Crystal record: Ga4Al2As3Bi3 (P3m1)

This crystal was modelled from Ga4Al2As3Sb3 (P3m1; itself made from GaAs by substitution) by replacing Sb by Bi.

Method
Structure relaxed by r2SCAN in the program VASP. Relaxed separately: PBEsol (VASP), the machine-learned potential PET-OMAD-S and WC (GPAW).

Computing times, on virtual CPUs of a shared AMD EPYC server
Method | k-points | One run
r2SCAN (VASP) | 7×7×1 | not given
r2SCAN (GPAW) | 7×7×1 | 10 min on 6 CPUs
PBEsol (VASP) | 7×7×1 | not given
WC (GPAW) | 7×7×1 | 3.2 min on 2 CPUs
r2SCAN+D3(BJ) (GPAW) | 7×7×1 | 2.6 min on 8 CPUs
PET-OMAD-S | n/a | under 1 s on 1 CPU
One run is the wall time to compute the 12-atom cell from scratch, at fixed geometry with those k-points, plus any analysis of its bands, orbitals and charges, which differs between methods.

Structure
The crystal is trigonal, P3m1 (No. 156), with a = 4.248 Å, c = 20.913 Å. Its sites are Al 1a (0, 0, 0.9981), 1c (2/3, 1/3, 0.8166); Ga 1b (1/3, 2/3, 0.1794), 1c (2/3, 1/3, 0.3313), 1a (0, 0, 0.5124), 1b (1/3, 2/3, 0.6641); As 1b (1/3, 2/3, 0.2965), 1a (0, 0, 0.6296), 1b (1/3, 2/3, 0.7828); Bi 1a (0, 0, 0.1289), 1c (2/3, 1/3, 0.4623), 1c (2/3, 1/3, 0.9479).

Properties
Property | Method and value
Formation energy (eV/atom) | r2SCAN gives −0.182, PBEsol gives −0.068, PET-OMAD-S gives −0.071, WC gives −0.085
Volume per atom (Å³) | r2SCAN gives 27.24, PBEsol gives 27.11, PET-OMAD-S gives 27.04, WC gives 27.22
Bulk modulus (GPa) | r2SCAN gives 55, PBEsol gives 52, PET-OMAD-S gives 49
Shear modulus (GPa) | r2SCAN gives 33, PBEsol gives 25, PET-OMAD-S gives 23
Debye temperature from elasticity (K) | r2SCAN gives 257, PBEsol gives 226, PET-OMAD-S gives 216
Highest TO phonon at Γ (cm⁻¹) | PBEsol gives 306, PET-OMAD-S gives 302

It has no band gap in r2SCAN.

Stability
At 0 K, PBEsol finds no imaginary vibration at the zone centre.